Relaxed structures: Sn3PtS6Se2

In Sn3PtS6Se2, one Se atom in 4 (next to 1 Pt and 2 Sn) was replaced by Cl or I. All runs used one cell of 24 atoms, in which the atoms and the lattice relaxed.

Sn3PtS6Se2 (P1), relaxed in PBE+D3(BJ) (VASP):
24
Lattice="-1.5459 3.6818 6.1821 1.5491 3.6844 -6.1828 -11.6652 1.8365 0.2477" pbc="T T T"
Sn 1.507 3.684 -6.151
S -0.418 3.684 -4.433
S -3.696 3.681 -3.326
S -6.54 5.523 -2.965
Sn -10.885 3.678 -2.833
Sn -10.883 7.361 -2.833
Sn -5.492 3.681 -1.484
S -1.202 1.842 -1.392
Se -9.568 5.519 -1.373
S -1.2 5.525 -1.392
Sn -0.041 3.682 0.031
Se -4.28 1.839 0.068
Se -4.279 5.522 0.067
S -7.228 3.681 0.443
S -7.227 7.364 0.442
S -10.524 3.677 1.636
S -10.522 7.36 1.636
Pt -6.237 1.839 1.655
S -1.965 3.683 1.749
Pt -6.235 5.522 1.655
S -5.243 3.68 2.857
S -8.087 5.522 3.218
Sn -7.039 3.68 4.699
Se -11.115 5.518 4.809

Cl substituting for Se (next to 1 Pt and 2 Sn) in Sn3PtS6Se2 (P1), 1 in 4, relaxed in PBE+D3(BJ) (VASP):
24
Lattice="-1.5578 3.6774 6.1982 1.5617 3.6775 -6.1973 -11.6532 1.8328 0.2745" pbc="T T T"
S -0.38 3.671 -4.483
Pt -4.675 5.513 -4.464
S -3.721 3.653 -3.249
S -6.511 5.515 -2.888
Sn -5.556 3.618 -1.452
S -1.16 5.503 -1.456
S -1.181 1.854 -1.43
Se -9.518 5.507 -1.367
Cl -4.204 5.514 -0.085
Sn -0.016 3.679 -0.008
Se -4.291 1.836 0.141
S -7.211 3.688 0.501
S -7.208 7.336 0.507
S -10.493 3.667 1.627
S -10.487 7.349 1.627
S -1.935 3.685 1.712
Pt -6.296 5.512 1.763
S -5.285 3.7 2.943
S -8.23 5.515 3.3
Sn -12.388 3.673 3.351
Sn -12.387 7.349 3.353
Sn -7.116 3.73 4.748
Se -11.069 5.513 4.827
Sn -1.592 3.674 6.182

I substituting for Se (next to 1 Pt and 2 Sn) in Sn3PtS6Se2 (P1), 1 in 4, relaxed in PBE+D3(BJ) (VASP):
24
Lattice="-1.526 3.698 6.2065 1.5379 3.7081 -6.2096 -11.8935 1.8325 0.1624" pbc="T T T"
Sn -10.349 5.541 -6.012
S -0.345 3.735 -4.417
S -3.919 3.702 -3.362
S -6.723 5.551 -3.018
Sn -11.053 3.685 -2.912
Sn -10.98 7.387 -2.9
Sn -5.785 3.616 -1.608
S -1.149 1.869 -1.375
Se -9.708 5.517 -1.428
S -1.105 5.534 -1.405
Se -4.495 1.844 -0.014
I -4.125 5.546 0.013
Sn -11.863 5.53 0.207
S -7.394 3.706 0.388
S -7.387 7.384 0.398
S -10.665 3.679 1.548
Pt -6.42 1.845 1.614
Pt -6.422 5.545 1.631
S -10.688 7.384 1.556
S -1.868 3.669 1.784
S -5.457 3.698 2.839
S -8.386 5.545 3.125
Sn -7.319 3.773 4.603
Se -11.236 5.546 4.773
